Monoclinic Ta4CN from first principles

This crystal was built from Nb4CN (P21/m; itself made from Nb2N by substitution) by replacing Nb by Ta.

We optimised the atoms and lattice with plane-wave r2SCAN in our DFT code, keeping the symmetry. For comparison we relaxed it with the machine-learned potential PET-OMat-S.

Computing times, on virtual CPUs of a shared Intel Xeon (Granite Rapids) server
Method | k-points | One run
r2SCAN (our DFT code) | 6×10×3 | 2.7 min on 1 CPU
r2SCAN (GPAW) | 6×10×3 | not given
MS2 (VASP) | 6×10×3 | not given
PET-OMat-S | n/a | under 1 s on 1 CPU
One run is the wall time to compute the 12-atom cell from scratch, at fixed geometry with those k-points, plus any analysis of its bands, orbitals and charges, which differs between methods.

The formation energy's elemental references include diamond-cubic C. The density of states is a broadened average over interpolated bands, and can be 20% or more from the value at the Fermi level itself.

Method | Formation energy (eV/atom) | Volume per atom (Å³) | Bulk modulus (GPa) | Density of states within 0.4 eV of E_F (states/eV per atom)
r2SCAN | −0.830 | 13.58 | n/a | 0.36
PET-OMat-S | −0.749 | 13.73 | 248 | n/a

It has no band gap in r2SCAN, and the states at the Fermi level are mainly Ta d.

At 0 K, PET-OMat-S finds no imaginary vibration in a supercell of 48 atoms.

data_Ta4CN
_symmetry_space_group_name_H-M 'P21/m'
_symmetry_Int_Tables_number 11
_cell_length_a 4.899
_cell_length_b 3.099
_cell_length_c 10.739
_cell_angle_alpha 90
_cell_angle_beta 90.08
_cell_angle_gamma 90
loop_
_atom_site_label
_atom_site_fract_x
_atom_site_fract_y
_atom_site_fract_z
C1 0.4991 0.25 0.6257
N1 0.5012 0.25 0.1249
Ta1 0.2477 0.75 0.207
Ta2 0.755 0.25 0.2907
Ta3 0.2476 0.25 0.4578
Ta4 0.245 0.25 0.9585